Computed properties of SrCuTiO4 (I4mm)

The starting structure is that of La2CuO4 (I4/mmm), with La replaced by equal parts of Sr and Ti in one ordered arrangement.

PBE: plane-wave DFT (VASP), gave the structure
SevenNet-0: machine-learned potential, relaxed for itself

Computing times, on virtual CPUs of a shared server
Method | k-points | One run
PBE (VASP) | 10×10×10 | 4.6 min on 2 CPUs
rSCAN (VASP) | 10×10×10 | 7.5 min on 8 CPUs
SevenNet-0 | n/a | under 1 s on 1 CPU
One run is the wall time to compute the 7-atom cell from scratch, at fixed geometry with those k-points, plus any analysis of its bands, orbitals and charges, which differs between methods.

A machine-learned potential finds that this structure, once disturbed, distorts and gains at least 226 meV per atom. The density of states is a broadened average over interpolated bands, and can be 20% or more from the value at the Fermi level itself. The orbitals' densities at the program's own Fermi level add up to more than the PBE density of states. Two such values in three are over 10% too low, and some by half.

Property | Method and value
Formation energy (eV/atom) | PBE gives −2.039, SevenNet-0 gives −2.054
Volume per atom (Å³) | PBE gives 12.03, SevenNet-0 gives 12.02
Density of states at E_F (states/eV per atom) | PBE gives 0.09

It has no band gap in PBE, and the states at the Fermi level are mainly Cu d and O p.

At 0 K, SevenNet-0 finds it unstable, with imaginary vibration at the zone centre (down to 315i cm⁻¹).

Tetragonal, I4mm (No. 107), with a = 3.742 Å, c = 12.022 Å
O 4b (0, 1/2, 0.0125), 4b (0, 1/2, 0.2214)
Ti 2a (0, 0, 0.6549)
Cu 2a (0, 0, 0.0200)
Sr 2a (0, 0, 0.3572)